Relaxed structures: Ti2NbIn

In Ti2NbIn, every In atom was replaced by Zn, Ga or Sn. Each began in the structure of Ti2NbIn, and the atoms and the lattice relaxed within its symmetry.

Ti2NbIn (Fm-3m), relaxed in LDA (VASP):
{"group": "Fm-3m", "cell": {"a": 6.468}, "sites": [["In", "4b", 0, 0, 0.5], ["Nb", "4a", 0, 0, 0], ["Ti", "8c", 0.25, 0.25, 0.25]]}

Ti2NbIn (Fm-3m), relaxed in rMS-RPBEl (VASP):
{"group": "Fm-3m", "cell": {"a": 6.604}, "sites": [["In", "4b", 0, 0, 0.5], ["Nb", "4a", 0, 0, 0], ["Ti", "8c", 0.25, 0.25, 0.25]]}

Ti2NbIn (Fm-3m), relaxed in r2SCAN+D3(BJ) (our DFT code):
{"group": "Fm-3m", "cell": {"a": 6.552}, "sites": [["In", "4b", 0, 0, 0.5], ["Nb", "4a", 0, 0, 0], ["Ti", "8c", 0.25, 0.25, 0.25]]}

Ti2NbZn (Fm-3m), relaxed in PBEsol (our DFT code):
{"group": "Fm-3m", "cell": {"a": 6.322}, "sites": [["Nb", "4a", 0, 0, 0], ["Ti", "8c", 0.25, 0.25, 0.25], ["Zn", "4b", 0, 0, 0.5]]}

Ti2NbZn (Fm-3m), relaxed in LDA (VASP):
{"group": "Fm-3m", "cell": {"a": 6.255}, "sites": [["Nb", "4a", 0, 0, 0], ["Ti", "8c", 0.25, 0.25, 0.25], ["Zn", "4b", 0, 0, 0.5]]}

Ti2NbZn (Fm-3m), relaxed in rMS-RPBEl (VASP):
{"group": "Fm-3m", "cell": {"a": 6.394}, "sites": [["Nb", "4a", 0, 0, 0], ["Ti", "8c", 0.25, 0.25, 0.25], ["Zn", "4b", 0, 0, 0.5]]}

Ti2NbGa (Fm-3m), relaxed in PBEsol (our DFT code):
{"group": "Fm-3m", "cell": {"a": 6.339}, "sites": [["Ga", "4b", 0, 0, 0.5], ["Nb", "4a", 0, 0, 0], ["Ti", "8c", 0.25, 0.25, 0.25]]}

Ti2NbGa (Fm-3m), relaxed in LDA (VASP):
{"group": "Fm-3m", "cell": {"a": 6.274}, "sites": [["Ga", "4b", 0, 0, 0.5], ["Nb", "4a", 0, 0, 0], ["Ti", "8c", 0.25, 0.25, 0.25]]}

Ti2NbGa (Fm-3m), relaxed in rMS-RPBEl (VASP):
{"group": "Fm-3m", "cell": {"a": 6.404}, "sites": [["Ga", "4b", 0, 0, 0.5], ["Nb", "4a", 0, 0, 0], ["Ti", "8c", 0.25, 0.25, 0.25]]}

Ti2NbSn (Fm-3m), relaxed in LDA (VASP):
{"group": "Fm-3m", "cell": {"a": 6.457}, "sites": [["Nb", "4a", 0, 0, 0], ["Sn", "4b", 0, 0, 0.5], ["Ti", "8c", 0.25, 0.25, 0.25]]}

Ti2NbSn (Fm-3m), relaxed in rMS-RPBEl (VASP):
{"group": "Fm-3m", "cell": {"a": 6.581}, "sites": [["Nb", "4a", 0, 0, 0], ["Sn", "4b", 0, 0, 0.5], ["Ti", "8c", 0.25, 0.25, 0.25]]}
